Crystal record: CoTiVO4 (Imma)

The starting structure is that of CoV2O4 (C2/m), with the V on one of its sites replaced by Ti.

VASP relaxed the atoms and the lattice in PBE+U, with PBE PAW potentials (O, Ti_pv, V_pv, Co), a 520 eV cutoff, Gaussian smearing of 0.05 eV, U = 3.25 eV on V d, U = 3.32 eV on Co d and 5×5×5 k-points along the computed cell's own vectors. r2SCAN was run once at that geometry, with no U, from the same starting spins. The spins are collinear and spin–orbit coupling is left out, so no moment has an orbital part. An atom's moment is the part within a sphere round it, so the atoms' moments needn't add up to the cell's. In a test, such moments on V to Ni lay typically 0.2 to 0.4 μB from measured ordered moments. In a test, a search of spin orders like the one below ended with antiparallel spins for three in four known antiferromagnets, and with parallel ones for seven in eight ferromagnets.

Computing times, on virtual CPUs of a shared Intel Xeon server
Method | k-points | Work | Runs | Total CPU time
PBE+U (VASP) | 5×5×5 | 1 cell of 14 atoms, relaxed | 8 | 2.1 h
r2SCAN (VASP) | 5×5×5 | 1 cell of 14 atoms, fixed geometry | 1 | 24 min
A total includes any relaxation, mostly from another method's geometry, and further runs for band edges, spin states, other properties or references, whose cells and meshes can differ.

In a metal, r2SCAN tends to overstate moments. The PBE+U formation energy is against the pure elements, each relaxed by the same method but with no U on V or Co. It includes the fitted corrections of Wang et al. (2021) that the Materials Project uses: −0.687 eV for each O, −1.700 eV for each V and −1.638 eV for each Co. In a test on known compounds, such values lay typically 0.05 eV per atom from measured enthalpies, and over 0.18 in one case of ten. It doesn't show whether the crystal is stable against other compounds.

The crystal is orthorhombic (Imma). Its 14-atom cell in POSCAR format:
CoTiVO4
1.0
5.2619 -3.0056 0.0015
5.2619 3.0056 0.0015
-3.45 0 4.9386
O Ti V Co
8 2 2 2
Direct
0.2465 0.2465 0.2248
0.261 0.7798 0.7704
0.2465 0.2465 0.7683
0.7798 0.261 0.7704
0.2202 0.739 0.2296
0.7535 0.7535 0.2317
0.739 0.2202 0.2296
0.7535 0.7535 0.7752
0.5 0 0
0 0.5 0
0 0 0
0 0 0.5
0.3797 0.3797 0.6297
0.6203 0.6203 0.3703

Spin moments in μB, in the same order of atoms:
PBE+U: −0.03 −0.04 −0.03 −0.04 −0.04 −0.03 −0.04 −0.03 0.30 0.30 2.32 2.32 −2.62 −2.62
r2SCAN: −0.04 −0.05 −0.04 −0.05 −0.05 −0.04 −0.05 −0.04 0.35 0.35 2.19 2.19 −2.53 −2.53

Property | Method and value
Net spin moment of the 14-atom cell | PBE+U gives 0.00 μB, r2SCAN gives 0.00 μB
Formation energy | PBE+U gives −2.517 eV/atom
Volume | PBE+U gives 11.16 Å³ per atom

In PBE+U the state given has antiparallel spins that cancel, and no gap or one of under 0.1 eV. Its spins started with sizes of 3 μB on V and 4 μB on Co. The crystal was first relaxed from a start with parallel spins, and two other patterns of signs were then tried at that geometry. The lower lay 52 meV per atom of Co or V below the first state, so it was relaxed in its turn and is the one given. The first had parallel spins, with a net moment of 10.64 μB for this cell. An order that wasn't tried may lie lower. The relaxation kept the symmetry of the atoms and their starting spins. Any distortions of under 0.02 Å were then averaged out. The crystal started in the space group C2/m and ended in Imma. That change may belong to this one state at 0 K, and need not be seen in a sample.